Crystal record: TiFeRhGe (F-43m)

This crystal was derived from MnFeRhGe (F-43m) by replacing Mn by Ti.

Structure relaxed by PBEsol in our DFT code. Relaxed separately: the machine-learned potential MACE-MPA-0, r2SCAN (our DFT code) and mBEEF (VASP).

Computing times, on virtual CPUs of a shared AMD EPYC server
Method | k-points | One run
PBEsol (our DFT code) | 11×11×11 | 34 s on 1 CPU
r2SCAN (our DFT code) | 11×11×11 | 27 s on 1 CPU
mBEEF (VASP) | 11×11×11 | not given
RPA@PBEsol (VASP) | n/a | not given
MACE-MPA-0 | n/a | under 1 s on 1 CPU
PBEsol+DMFT (w2dynamics) | 18×18×18 | not given
One run is the wall time to compute the 4-atom cell from scratch, at fixed geometry with those k-points, plus any analysis of its bands, orbitals and charges, which differs between methods. The RPA's time for a cell covers about twenty starts of its program, on the primitive cell and several k-meshes, which count as one run. DMFT's k-points and times are for primitive cells, which can have fewer atoms, and one run covers its bands and all the iterations of its loop.

A machine-learned potential finds that this structure, once disturbed, distorts and gains at least 14 meV per atom. mBEEF is a meta-GGA that was fitted to molecules, solids and adsorption together. The density of states is a broadened average over interpolated bands, and can be 20% or more from the value at the Fermi level itself. The spins were started parallel, and another order may lie lower.

The crystal is cubic (F-43m). Its primitive cell in POSCAR format:
TiFeRhGe
1.0
2.0938 -3.6266 0
4.1876 0 0
2.0938 -1.2089 3.4192
Ti Fe Ge Rh
1 1 1 1
Direct
0 0 0
0.75 0.75 0.75
0.5 0.5 0.5
0.25 0.25 0.25

At 0 K, PBEsol finds no imaginary vibration at the zone centre. The RPA's numerical error is about 5 meV per atom in a crystal with a clear gap and 15 in one without (40 in a magnetic metal), or at times three times that, so it doesn't resolve smaller differences. Its formation energies count from magnetic elements whose own energies can be 0.1 to 0.2 eV per atom off. In RPA@PBEsol (VASP), at the PBEsol geometry and so with some strain energy, this crystal's formation energy from the elements is −0.544 eV/atom.

Property | Method and value
Formation energy (eV/atom) | PBEsol gives −0.606, MACE-MPA-0 gives −0.564, r2SCAN gives −0.525, mBEEF gives −0.687
Spin moment per atom (μB) | PBEsol gives 0.25, r2SCAN gives 0.26, mBEEF gives 0.25
Volume per atom (Å³) | PBEsol gives 12.98, MACE-MPA-0 gives 13.28, r2SCAN gives 13.30, mBEEF gives 13.15
Bulk modulus (GPa) | PBEsol gives 218, MACE-MPA-0 gives 215, r2SCAN gives 194
Density of states at E_F (states/eV per atom) | PBEsol gives 0.55, r2SCAN gives 0.45, mBEEF gives 0.41
Shear modulus (GPa) | PBEsol gives 29, MACE-MPA-0 gives 63, r2SCAN gives 60
Highest phonon at Γ (cm⁻¹) | PBEsol gives 238, MACE-MPA-0 gives 226, r2SCAN gives 242

It has no band gap in PBEsol, and the states at the Fermi level are mainly Fe d and Rh d. The hybrid HSE06 in our DFT code has no result, as its electronic state failed the program's own checks. Dynamical mean-field theory (PBEsol+DMFT in w2dynamics; U = 6.6 eV and J = 0.82 eV on Fe d; U = 4.5 eV and J = 0.67 eV on Rh d; U = 3.7 eV and J = 0.57 eV on Ti d) describes the paramagnet at 600 K. Such results depend on U and J. The paramagnet is a metal whose quasiparticles are damped, so its mass enhancement is rough. It has a mass enhancement of 2.4 and unscreened d moments of up to 1.0 μB.